FeRhPtAu5 (Pmm2)

FeRhPtAu5 was built from FeCoPtNi5 (Pmm2; itself made from Ni3Fe by substitution) by replacing Ni by Au, then replacing Co by Mn, then replacing Mn by Rh.

We optimised the atoms and lattice with plane-wave r2SCAN in our DFT code, keeping the symmetry. For comparison we relaxed it with the hybrid HSE06 (our DFT code) and PBEsol (our DFT code).

Computing times, on virtual CPUs of a shared AMD EPYC server
Method | k-points | One run
r2SCAN (our DFT code) | 9×10×5 | 3.3 min on 2 CPUs
PBEsol (our DFT code) | 9×10×5 | 3.1 min on 1 CPU
r2SCAN+rVV10 (VASP) | 9×10×5 | not given
HSE06 (our DFT code) | 7×8×4 | 98 s on 12 CPUs
PBEsol+DMFT (w2dynamics) | 10×8×4 | not given
One run is the wall time to compute the 8-atom cell from scratch, at fixed geometry with those k-points, plus any analysis of its bands, orbitals and charges, which differs between methods. DMFT's k-points and times are for primitive cells, which can have fewer atoms, and one run covers its bands and all the iterations of its loop.

HSE06 tends to make a metal's bands too wide and its moments too large, so a GGA is often nearer to measurement. The density of states is a broadened average over interpolated bands, and can be 20% or more from the value at the Fermi level itself. Bulk FeRhPtAu5 was computed with parallel spins. At its relaxed geometry under PBEsol, the lower of two antiparallel starts ends within 15 meV per magnetic atom, so the true order is left open.

The crystal is orthorhombic (Pmm2). Its primitive cell in POSCAR format:
FeRhPtAu5
1.0
3.9314 0 0
0 4.137 0
0 0 7.9857
Fe Rh Au Pt
1 1 5 1
Direct
0 0 0.4756
0.5 0 0.268
0.5 0.5 0.0065
0 0.5 0.2539
0.5 0.5 0.4991
0.5 0 0.741
0 0.5 0.7492
0 0 0.0068

Property | Method and value
Formation energy (eV/atom) | r2SCAN gives 0.059, HSE06 gives 0.000, PBEsol gives 0.099
Spin moment per atom (μB) | r2SCAN gives 0.56, HSE06 gives 0.57, PBEsol gives 0.53
Volume per atom (Å³) | r2SCAN gives 16.24, HSE06 gives 16.32, PBEsol gives 15.77
Bulk modulus (GPa) | r2SCAN gives 173, PBEsol gives 192
Density of states at E_F (states/eV per atom) | r2SCAN gives 0.48, HSE06 gives 0.34, PBEsol gives 0.65
Shear modulus (GPa) | r2SCAN gives 36, PBEsol gives 40

It has no band gap in r2SCAN. It has none in HSE06 either. The machine-learned potential SevenNet-0 has no result, as it relaxes the crystal to another structure. Dynamical mean-field theory (PBEsol+DMFT in w2dynamics; U = 6.6 eV and J = 0.82 eV on Fe d; U = 4.5 eV and J = 0.67 eV on Rh d) describes the paramagnet at 600 K. Such results depend on U and J. The paramagnet is a bad metal, in which d electrons of Fe scatter too strongly to form quasiparticles, so it has no mass enhancement. It has unscreened d moments of up to 2.9 μB.

At 0 K, PBEsol finds no imaginary vibration at the zone centre. In r2SCAN it is unstable against its elements.